Relaxed structures: TaRh3

In TaRh3, a fraction x of the Ta atoms was replaced by Nb. Every composition used one cell of 16 atoms with 4 of these sites, and the atoms and the lattice relaxed.

TaRh3 (Pm-3m), relaxed in r2SCAN (VASP):
{"group": "Pm-3m", "cell": {"a": 3.869}, "sites": [["Rh", "3c", 0, 0.5, 0.5], ["Ta", "1a", 0, 0, 0]]}

TaRh3 (Pm-3m), relaxed in MS1 (VASP):
{"group": "Pm-3m", "cell": {"a": 3.852}, "sites": [["Rh", "3c", 0, 0.5, 0.5], ["Ta", "1a", 0, 0, 0]]}

Ta3NbRh12 (Im-3m), relaxed in PBEsol (VASP):
{"group": "Im-3m", "cell": {"a": 7.692}, "sites": [["Nb", "2a", 0, 0, 0], ["Rh", "24h", 0, 0.2499, 0.2499], ["Ta", "6b", 0, 0, 0.5]]}

Ta3NbRh12 (Im-3m), relaxed in MS1 (VASP):
{"group": "Im-3m", "cell": {"a": 7.706}, "sites": [["Nb", "2a", 0, 0, 0], ["Rh", "24h", 0, 0.2501, 0.2501], ["Ta", "6b", 0, 0, 0.5]]}

TaNbRh6 (P4/mmm), relaxed in r2SCAN (VASP):
{"group": "P4/mmm", "cell": {"a": 5.472, "c": 3.869}, "sites": [["Nb", "1c", 0.5, 0.5, 0], ["Rh", "2f", 0, 0.5, 0], ["Rh", "4k", 0.25, 0.25, 0.5], ["Ta", "1a", 0, 0, 0]]}

TaNbRh6 (P4/mmm), relaxed in PBEsol (VASP):
{"group": "P4/mmm", "cell": {"a": 5.438, "c": 3.845}, "sites": [["Nb", "1c", 0.5, 0.5, 0], ["Rh", "2f", 0, 0.5, 0], ["Rh", "4k", 0.2501, 0.2501, 0.5], ["Ta", "1a", 0, 0, 0]]}

TaNbRh6 (P4/mmm), relaxed in MS1 (VASP):
{"group": "P4/mmm", "cell": {"a": 5.45, "c": 3.854}, "sites": [["Nb", "1c", 0.5, 0.5, 0], ["Rh", "2f", 0, 0.5, 0], ["Rh", "4k", 0.2497, 0.2497, 0.5], ["Ta", "1a", 0, 0, 0]]}

TaNb3Rh12 (Im-3m), relaxed in PBEsol (VASP):
{"group": "Im-3m", "cell": {"a": 7.689}, "sites": [["Nb", "6b", 0, 0, 0.5], ["Rh", "24h", 0, 0.2501, 0.2501], ["Ta", "2a", 0, 0, 0]]}

TaNb3Rh12 (Im-3m), relaxed in MS1 (VASP):
{"group": "Im-3m", "cell": {"a": 7.71}, "sites": [["Nb", "6b", 0, 0, 0.5], ["Rh", "24h", 0, 0.2499, 0.2499], ["Ta", "2a", 0, 0, 0]]}

NbRh3 (Pm-3m), relaxed in r2SCAN (VASP):
{"group": "Pm-3m", "cell": {"a": 3.869}, "sites": [["Nb", "1a", 0, 0, 0], ["Rh", "3c", 0, 0.5, 0.5]]}

NbRh3 (Pm-3m), relaxed in MS1 (VASP):
{"group": "Pm-3m", "cell": {"a": 3.856}, "sites": [["Nb", "1a", 0, 0, 0], ["Rh", "3c", 0, 0.5, 0.5]]}
